Relaxed structures: LaIrSi3

Biaxial strain was applied to LaIrSi3 in the (001) plane. Positive strain is tensile. The atoms and the rest of the lattice relaxed, so that the only stress is the imposed one.

LaIrSi3 (I4mm), relaxed in r2SCAN (our DFT code):
{"group": "I4mm", "cell": {"a": 4.287, "c": 9.872}, "sites": [["Ir", "2a", 0, 0, 0.6544], ["La", "2a", 0, 0, 0.9987], ["Si", "2a", 0, 0, 0.4127], ["Si", "4b", 0, 0.5, 0.2619]]}

LaIrSi3 (I4mm), relaxed in r2SCAN+SOC (our DFT code):
{"group": "I4mm", "cell": {"a": 4.287, "c": 9.861}, "sites": [["Ir", "2a", 0, 0, 0.6544], ["La", "2a", 0, 0, 0.9986], ["Si", "2a", 0, 0, 0.4127], ["Si", "4b", 0, 0.5, 0.2619]]}

LaIrSi3 (I4mm), relaxed in optB88-vdW (CP2K):
{"group": "I4mm", "cell": {"a": 4.337, "c": 9.897}, "sites": [["Ir", "2a", 0, 0, 0.6548], ["La", "2a", 0, 0, 0.9994], ["Si", "2a", 0, 0, 0.4125], ["Si", "4b", 0, 0.5, 0.2614]]}

LaIrSi3 (I4mm), -1% biaxial strain in the (001) plane, relaxed in r2SCAN (our DFT code):
{"group": "I4mm", "cell": {"a": 4.244, "c": 9.943}, "sites": [["Ir", "2a", 0, 0, 0.6535], ["La", "2a", 0, 0, 0.9981], ["Si", "2a", 0, 0, 0.4132], ["Si", "4b", 0, 0.5, 0.2624]]}

LaIrSi3 (I4mm), -1% biaxial strain in the (001) plane, relaxed in LDA (VASP):
{"group": "I4mm", "cell": {"a": 4.2, "c": 9.854}, "sites": [["Ir", "2a", 0, 0, 0.6525], ["La", "2a", 0, 0, 0.9982], ["Si", "2a", 0, 0, 0.4128], ["Si", "4b", 0, 0.5, 0.263]]}

LaIrSi3 (I4mm), -1% biaxial strain in the (001) plane, relaxed in r2SCAN+SOC (our DFT code):
{"group": "I4mm", "cell": {"a": 4.244, "c": 9.932}, "sites": [["Ir", "2a", 0, 0, 0.6535], ["La", "2a", 0, 0, 0.998], ["Si", "2a", 0, 0, 0.4131], ["Si", "4b", 0, 0.5, 0.2624]]}

LaIrSi3 (I4mm), -1% biaxial strain in the (001) plane, relaxed in optB88-vdW (CP2K):
{"group": "I4mm", "cell": {"a": 4.294, "c": 9.967}, "sites": [["Ir", "2a", 0, 0, 0.6539], ["La", "2a", 0, 0, 0.9989], ["Si", "2a", 0, 0, 0.4129], ["Si", "4b", 0, 0.5, 0.2619]]}

LaIrSi3 (I4mm), -2% biaxial strain in the (001) plane, relaxed in r2SCAN (our DFT code):
{"group": "I4mm", "cell": {"a": 4.201, "c": 10.014}, "sites": [["Ir", "2a", 0, 0, 0.6526], ["La", "2a", 0, 0, 0.9975], ["Si", "2a", 0, 0, 0.4135], ["Si", "4b", 0, 0.5, 0.2629]]}

LaIrSi3 (I4mm), -2% biaxial strain in the (001) plane, relaxed in LDA (VASP):
{"group": "I4mm", "cell": {"a": 4.157, "c": 9.932}, "sites": [["Ir", "2a", 0, 0, 0.6515], ["La", "2a", 0, 0, 0.9975], ["Si", "2a", 0, 0, 0.4134], ["Si", "4b", 0, 0.5, 0.2636]]}

LaIrSi3 (I4mm), -2% biaxial strain in the (001) plane, relaxed in r2SCAN+SOC (our DFT code):
{"group": "I4mm", "cell": {"a": 4.201, "c": 10.002}, "sites": [["Ir", "2a", 0, 0, 0.6526], ["La", "2a", 0, 0, 0.9976], ["Si", "2a", 0, 0, 0.4135], ["Si", "4b", 0, 0.5, 0.2629]]}

LaIrSi3 (I4mm), -2% biaxial strain in the (001) plane, relaxed in optB88-vdW (CP2K):
{"group": "I4mm", "cell": {"a": 4.251, "c": 10.038}, "sites": [["Ir", "2a", 0, 0, 0.653], ["La", "2a", 0, 0, 0.9985], ["Si", "2a", 0, 0, 0.4132], ["Si", "4b", 0, 0.5, 0.2624]]}

LaIrSi3 (I4mm), -3% biaxial strain in the (001) plane, relaxed in r2SCAN (our DFT code):
{"group": "I4mm", "cell": {"a": 4.159, "c": 10.085}, "sites": [["Ir", "2a", 0, 0, 0.6516], ["La", "2a", 0, 0, 0.9971], ["Si", "2a", 0, 0, 0.4138], ["Si", "4b", 0, 0.5, 0.2635]]}

LaIrSi3 (I4mm), -3% biaxial strain in the (001) plane, relaxed in PBEsol (our DFT code):
{"group": "I4mm", "cell": {"a": 4.127, "c": 10.041}, "sites": [["Ir", "2a", 0, 0, 0.6507], ["La", "2a", 0, 0, 0.9971], ["Si", "2a", 0, 0, 0.4139], ["Si", "4b", 0, 0.5, 0.2639]]}

LaIrSi3 (I4mm), -3% biaxial strain in the (001) plane, relaxed in LDA (VASP):
{"group": "I4mm", "cell": {"a": 4.115, "c": 10.008}, "sites": [["Ir", "2a", 0, 0, 0.6505], ["La", "2a", 0, 0, 0.997], ["Si", "2a", 0, 0, 0.4138], ["Si", "4b", 0, 0.5, 0.2641]]}

LaIrSi3 (I4mm), -3% biaxial strain in the (001) plane, relaxed in r2SCAN+SOC (our DFT code):
{"group": "I4mm", "cell": {"a": 4.158, "c": 10.071}, "sites": [["Ir", "2a", 0, 0, 0.6516], ["La", "2a", 0, 0, 0.9973], ["Si", "2a", 0, 0, 0.4137], ["Si", "4b", 0, 0.5, 0.2635]]}

LaIrSi3 (I4mm), -3% biaxial strain in the (001) plane, relaxed in optB88-vdW (CP2K):
{"group": "I4mm", "cell": {"a": 4.207, "c": 10.111}, "sites": [["Ir", "2a", 0, 0, 0.652], ["La", "2a", 0, 0, 0.9981], ["Si", "2a", 0, 0, 0.4134], ["Si", "4b", 0, 0.5, 0.263]]}

LaIrSi3 (I4mm), -3% biaxial strain in the (001) plane, other dimensions held, relaxed in r2SCAN (our DFT code):
{"group": "I4mm", "cell": {"a": 4.159, "c": 9.872}, "sites": [["Ir", "2a", 0, 0, 0.6515], ["La", "2a", 0, 0, 0.9988], ["Si", "2a", 0, 0, 0.4119], ["Si", "4b", 0, 0.5, 0.2637]]}

LaIrSi3 (I4mm), -3% biaxial strain in the (001) plane, other dimensions held, relaxed in PBEsol (our DFT code):
{"group": "I4mm", "cell": {"a": 4.127, "c": 9.814}, "sites": [["Ir", "2a", 0, 0, 0.6507], ["La", "2a", 0, 0, 0.9989], ["Si", "2a", 0, 0, 0.4117], ["Si", "4b", 0, 0.5, 0.2641]]}

LaIrSi3 (I4mm), -3% biaxial strain in the (001) plane, other dimensions held, relaxed in LDA (VASP):
{"group": "I4mm", "cell": {"a": 4.115, "c": 9.777}, "sites": [["Ir", "2a", 0, 0, 0.6504], ["La", "2a", 0, 0, 0.999], ["Si", "2a", 0, 0, 0.4115], ["Si", "4b", 0, 0.5, 0.2643]]}

LaIrSi3 (I4mm), -3% biaxial strain in the (001) plane, other dimensions held, relaxed in r2SCAN+SOC (our DFT code):
{"group": "I4mm", "cell": {"a": 4.158, "c": 9.861}, "sites": [["Ir", "2a", 0, 0, 0.6515], ["La", "2a", 0, 0, 0.9988], ["Si", "2a", 0, 0, 0.4118], ["Si", "4b", 0, 0.5, 0.2637]]}

LaIrSi3 (I4mm), -3% biaxial strain in the (001) plane, other dimensions held, relaxed in optB88-vdW (CP2K):
{"group": "I4mm", "cell": {"a": 4.207, "c": 9.897}, "sites": [["Ir", "2a", 0, 0, 0.6519], ["La", "2a", 0, 0, 0.9998], ["Si", "2a", 0, 0, 0.4113], ["Si", "4b", 0, 0.5, 0.2632]]}
